Relaxed structures: CdS

One point defect at a time was put into CdS: S vacancy; Cd vacancy. The perfect cell has 36 atoms. Its lattice was held, and the atoms relaxed.

A neutral S vacancy in CdS (P63mc), 36-atom cell, relaxed in PBE (VASP):
35
Lattice="-6.3004 -3.6375 6.8356 0 7.275 6.8356 -6.3004 3.6375 -6.8356" pbc="T T T"
S -8.384 2.418 -4.275
S -6.257 6.075 -4.179
S -4.2 2.641 -4.129
S -6.356 1.164 -0.879
S -2.045 1.164 -0.879
S -6.219 8.508 -0.891
S -10.501 1.296 -0.847
S -8.256 4.895 -0.796
Cd -5.835 5.974 -0.28
Cd -8.409 2.476 0.072
Cd -4.2 1.884 0.162
S -6.236 6.077 2.381
S -2.164 6.077 2.381
S -10.501 6.084 2.521
S -6.317 -1.22 2.561
S -4.2 2.39 2.622
S -8.444 2.438 2.657
Cd -8.35 4.92 3.344
Cd -6.232 8.482 3.331
Cd -4.2 4.894 3.379
Cd -6.351 1.19 3.476
Cd -2.049 1.19 3.476
Cd -10.501 1.428 3.995
S -4.2 4.844 5.947
S -8.482 4.871 5.944
S -6.445 1.257 6.04
Cd -8.865 2.337 6.556
Cd -4.2 2.401 6.781
Cd -6.355 5.97 6.822
Cd -2.045 5.97 6.822
Cd -6.292 -1.162 6.908
Cd -10.501 6.18 6.923
Cd -6.351 1.283 10.18
Cd -8.469 4.845 10.166
Cd -4.2 4.855 10.243

A neutral Cd vacancy in CdS (P63mc), 36-atom cell, spin-polarized, relaxed in PBE (VASP):
{"group": "R3m", "cell": {"a": 12.601, "c": 20.507}, "sites": [["Cd", "3a", 0, 0, 0.0551], ["Cd", "3a", 0, 0, 0.3896], ["Cd", "9b", 0.2156, 0.1078, 0.5568], ["Cd", "9b", 0.2219, 0.111, 0.8866], ["Cd", "9b", 0.2221, 0.4442, 0.8886], ["Cd", "18c", 0.0044, 0.3362, 0.3891], ["S", "3a", 0, 0, 0.2636], ["S", "3a", 0, 0, 0.6007], ["S", "3a", 0, 0, 0.93], ["S", "9b", 0.2207, 0.1103, 0.763], ["S", "9b", 0.2218, 0.4437, 0.0967], ["S", "9b", 0.2222, 0.4444, 0.763], ["S", "18c", 0.0002, 0.3335, 0.2631]]}
